Crystal record: Fe4V4Si7 (I4/mmm)

The starting structure is that of Fe4Hf4Ge7 (I4/mmm), with Hf replaced by V, and Ge replaced by Si.

VASP relaxed the atoms and the lattice in PBE, with PBE PAW potentials (Si, V_pv, Fe_pv), a 520 eV cutoff, Gaussian smearing of 0.1 eV and 6×6×6 k-points along the computed cell's own vectors. The spins are collinear and spin–orbit coupling is left out, so no moment has an orbital part. An atom's moment is the part within a sphere round it, so the atoms' moments needn't add up to the cell's. In a test, such moments on V to Ni lay typically 0.2 to 0.4 μB from measured ordered moments. In a test, a search of spin orders like the one below ended with antiparallel spins for three in four known antiferromagnets, and with parallel ones for seven in eight ferromagnets.

Computing times, on virtual CPUs of a shared Intel Xeon server
Method | k-points | Work | Runs | Total CPU time
PBE (VASP) | 6×6×6 | 1 cell of 30 atoms, relaxed | 7 | 15 h
A total includes any relaxation, mostly from another method's geometry, and further runs for band edges, spin states, other properties or references, whose cells and meshes can differ.

The PBE formation energy is against the pure elements, each relaxed by the same method, and has no fitted corrections. In a test on known compounds, such values lay typically 0.05 eV per atom from measured enthalpies, and over 0.18 in one case of ten. It doesn't show whether the crystal is stable against other compounds.

The crystal is tetragonal (I4/mmm). Its 30-atom cell in extended XYZ format, in Å:
30
Lattice="0 0 -4.8121 6.1776 -6.1776 -2.406 -6.1776 -6.1776 2.406" pbc="T T T"
Si -2.455 -2.455 -2.406
Si -3.722 -3.722 0
Si 2.455 -2.455 -2.406
Si 3.722 -3.722 -4.812
Si 0 -8.832 0
Si 0 -3.523 0
Si 2.655 -6.178 -2.406
Si -2.655 -6.178 -2.406
Si 0 -7.363 -2.406
Si 0 -4.992 -2.406
Si 1.186 -6.178 -4.812
Si -1.186 -6.178 0
Si 0 0 -1.198
Si 0 0 -3.614
V -4.552 -4.552 -2.406
V -1.625 -1.625 0
V 4.552 -4.552 -2.406
V 1.625 -1.625 -4.812
V 0 -10.035 -2.406
V 0 -2.32 -2.406
V 3.857 -6.178 -4.812
V -3.857 -6.178 0
Fe 1.88 -4.297 -3.609
Fe -1.88 -8.058 -3.609
Fe -1.88 -4.297 -3.609
Fe 1.88 -8.058 -3.609
Fe -1.88 -4.297 -1.203
Fe 1.88 -8.058 -1.203
Fe 1.88 -4.297 -1.203
Fe -1.88 -8.058 -1.203

Spin moments in μB, in the same order of atoms:
PBE: 0.01 0.01 −0.01 −0.01 0.00 0.00 0.00 0.00 0.00 0.00 0.00 0.00 0.00 0.00 0.12 0.12 −0.12 −0.12 0.00 0.00 0.00 0.00 0.89 0.89 −0.89 −0.89 −0.89 −0.89 0.89 0.89

Net spin moment of the 30-atom cell: PBE gives 0.00 μB
Formation energy: PBE gives −0.481 eV/atom
Volume: PBE gives 12.24 Å³ per atom

In PBE the state given has antiparallel spins that cancel, and no gap or one of under 0.1 eV. Its spins started with sizes of 3 μB on Fe. The crystal was first relaxed from a start with parallel spins, and two other patterns of signs were then tried at that geometry. The lower lay 9 meV per atom of Fe below the first state, so it was relaxed in its turn and is the one given. The first had parallel spins, with a net moment of 6.24 μB for this cell. So small a difference leaves the true order open. The relaxation kept the symmetry of the atoms and their starting spins. Any distortions of under 0.02 Å were then averaged out.